Relaxed structures: ZnSiAs2

In ZnSiAs2, one Zn atom in 10 was replaced by Nb or W. All runs used one cell of 40 atoms, in which the atoms and the lattice relaxed.

ZnSiAs2 (I-42d), relaxed in BEEF-vdW (VASP):
{"group": "I-42d", "cell": {"a": 5.704, "c": 11.083}, "sites": [["As", "8d", 0.2353, 0.25, 0.625], ["Si", "4b", 0, 0, 0.5], ["Zn", "4a", 0, 0, 0]]}

Nb substituting for Zn in ZnSiAs2 (I-42d), 1 in 10, spin-polarized, relaxed in HSE06 (our DFT code):
{"group": "I-4", "cell": {"a": 12.644, "c": 10.942}, "sites": [["As", "8g", 0.0445, 0.3542, 0.8752], ["As", "8g", 0.047, 0.8404, 0.1274], ["As", "8g", 0.0533, 0.8563, 0.6244], ["As", "8g", 0.0545, 0.3469, 0.376], ["As", "8g", 0.2433, 0.7521, 0.8737], ["Nb", "2a", 0, 0, 0], ["Si", "2b", 0, 0, 0.5], ["Si", "2d", 0, 0.5, 0.75], ["Si", "8g", 0.1, 0.6972, 0.9989], ["Si", "8g", 0.1011, 0.2009, 0.2523], ["Zn", "2c", 0, 0.5, 0.25], ["Zn", "8g", 0.0983, 0.2012, 0.7501], ["Zn", "8g", 0.1015, 0.7011, 0.4993]]}

Nb substituting for Zn in ZnSiAs2 (I-42d), 1 in 10, spin-polarized, relaxed in PBEsol (our DFT code):
{"group": "I-4", "cell": {"a": 12.54, "c": 10.931}, "sites": [["As", "8g", 0.0468, 0.3534, 0.8751], ["As", "8g", 0.0476, 0.8422, 0.1268], ["As", "8g", 0.0524, 0.8543, 0.6241], ["As", "8g", 0.0524, 0.3482, 0.3762], ["As", "8g", 0.2457, 0.7507, 0.8728], ["Nb", "2a", 0, 0, 0], ["Si", "2b", 0, 0, 0.5], ["Si", "2d", 0, 0.5, 0.75], ["Si", "8g", 0.1002, 0.6968, 0.9978], ["Si", "8g", 0.1014, 0.2012, 0.253], ["Zn", "2c", 0, 0.5, 0.25], ["Zn", "8g", 0.0976, 0.2009, 0.7507], ["Zn", "8g", 0.1017, 0.7012, 0.4991]]}

Nb substituting for Zn in ZnSiAs2 (I-42d), 1 in 10, spin-polarized, relaxed in r2SCAN (our DFT code):
{"group": "I-4", "cell": {"a": 12.593, "c": 10.94}, "sites": [["As", "8g", 0.0457, 0.3537, 0.8751], ["As", "8g", 0.0478, 0.8411, 0.1278], ["As", "8g", 0.0529, 0.8552, 0.6243], ["As", "8g", 0.0532, 0.3475, 0.376], ["As", "8g", 0.2443, 0.7515, 0.8736], ["Nb", "2a", 0, 0, 0], ["Si", "2b", 0, 0, 0.5], ["Si", "2d", 0, 0.5, 0.75], ["Si", "8g", 0.1, 0.6967, 0.9987], ["Si", "8g", 0.1012, 0.2011, 0.2526], ["Zn", "2c", 0, 0.5, 0.25], ["Zn", "8g", 0.0982, 0.2014, 0.7499], ["Zn", "8g", 0.1017, 0.7012, 0.4993]]}

Nb substituting for Zn in ZnSiAs2 (I-42d), 1 in 10, spin-polarized, relaxed in BEEF-vdW (VASP):
{"group": "I-4", "cell": {"a": 12.805, "c": 11.113}, "sites": [["As", "8g", 0.0447, 0.3541, 0.8753], ["As", "8g", 0.0468, 0.842, 0.1266], ["As", "8g", 0.0532, 0.8557, 0.6239], ["As", "8g", 0.0544, 0.3472, 0.3758], ["As", "8g", 0.2441, 0.7517, 0.873], ["Nb", "2a", 0, 0, 0], ["Si", "2b", 0, 0, 0.5], ["Si", "2d", 0, 0.5, 0.75], ["Si", "8g", 0.1003, 0.6975, 0.9985], ["Si", "8g", 0.1013, 0.2008, 0.2525], ["Zn", "2c", 0, 0.5, 0.25], ["Zn", "8g", 0.0976, 0.2013, 0.7503], ["Zn", "8g", 0.1014, 0.7008, 0.4989]]}

W substituting for Zn in ZnSiAs2 (I-42d), 1 in 10, relaxed in HSE06 (our DFT code):
{"group": "I-4", "cell": {"a": 12.585, "c": 10.988}, "sites": [["As", "8g", 0.0441, 0.3534, 0.8744], ["As", "8g", 0.045, 0.8454, 0.1226], ["As", "8g", 0.0537, 0.8557, 0.6234], ["As", "8g", 0.0567, 0.3483, 0.3764], ["As", "8g", 0.2453, 0.7524, 0.8721], ["Si", "2b", 0, 0, 0.5], ["Si", "2d", 0, 0.5, 0.75], ["Si", "8g", 0.1009, 0.6996, 0.9966], ["Si", "8g", 0.101, 0.2012, 0.2531], ["W", "2a", 0, 0, 0], ["Zn", "2c", 0, 0.5, 0.25], ["Zn", "8g", 0.0974, 0.1995, 0.7507], ["Zn", "8g", 0.1004, 0.6994, 0.499]]}

W substituting for Zn in ZnSiAs2 (I-42d), 1 in 10, relaxed in PBEsol (our DFT code):
{"group": "I-4", "cell": {"a": 12.487, "c": 10.978}, "sites": [["As", "8g", 0.0462, 0.847, 0.1224], ["As", "8g", 0.0464, 0.3525, 0.8742], ["As", "8g", 0.0528, 0.8538, 0.6231], ["As", "8g", 0.0546, 0.3496, 0.3768], ["As", "8g", 0.2476, 0.7514, 0.8713], ["Si", "2b", 0, 0, 0.5], ["Si", "2d", 0, 0.5, 0.75], ["Si", "8g", 0.1009, 0.2015, 0.2537], ["Si", "8g", 0.1011, 0.6991, 0.9955], ["W", "2a", 0, 0, 0], ["Zn", "2c", 0, 0.5, 0.25], ["Zn", "8g", 0.0969, 0.1993, 0.7508], ["Zn", "8g", 0.1006, 0.6994, 0.4989]]}

W substituting for Zn in ZnSiAs2 (I-42d), 1 in 10, relaxed in r2SCAN (our DFT code):
{"group": "I-4", "cell": {"a": 12.534, "c": 10.988}, "sites": [["As", "8g", 0.0454, 0.3529, 0.8743], ["As", "8g", 0.0461, 0.8462, 0.123], ["As", "8g", 0.0532, 0.8547, 0.6233], ["As", "8g", 0.0555, 0.3489, 0.3765], ["As", "8g", 0.2464, 0.7519, 0.8721], ["Si", "2b", 0, 0, 0.5], ["Si", "2d", 0, 0.5, 0.75], ["Si", "8g", 0.1009, 0.6992, 0.9963], ["Si", "8g", 0.101, 0.2014, 0.2533], ["W", "2a", 0, 0, 0], ["Zn", "2c", 0, 0.5, 0.25], ["Zn", "8g", 0.0974, 0.1997, 0.7504], ["Zn", "8g", 0.1005, 0.6994, 0.4991]]}

W substituting for Zn in ZnSiAs2 (I-42d), 1 in 10, relaxed in BEEF-vdW (VASP):
{"group": "I-4", "cell": {"a": 12.746, "c": 11.154}, "sites": [["As", "8g", 0.0445, 0.3534, 0.8745], ["As", "8g", 0.0457, 0.847, 0.1218], ["As", "8g", 0.0536, 0.8551, 0.6228], ["As", "8g", 0.0566, 0.3485, 0.3762], ["As", "8g", 0.2459, 0.7521, 0.8714], ["Si", "2b", 0, 0, 0.5], ["Si", "2d", 0, 0.5, 0.75], ["Si", "8g", 0.1008, 0.2009, 0.2532], ["Si", "8g", 0.1012, 0.6996, 0.996], ["W", "2a", 0, 0, 0], ["Zn", "2c", 0, 0.5, 0.25], ["Zn", "8g", 0.0966, 0.1997, 0.7506], ["Zn", "8g", 0.1004, 0.6991, 0.4984]]}
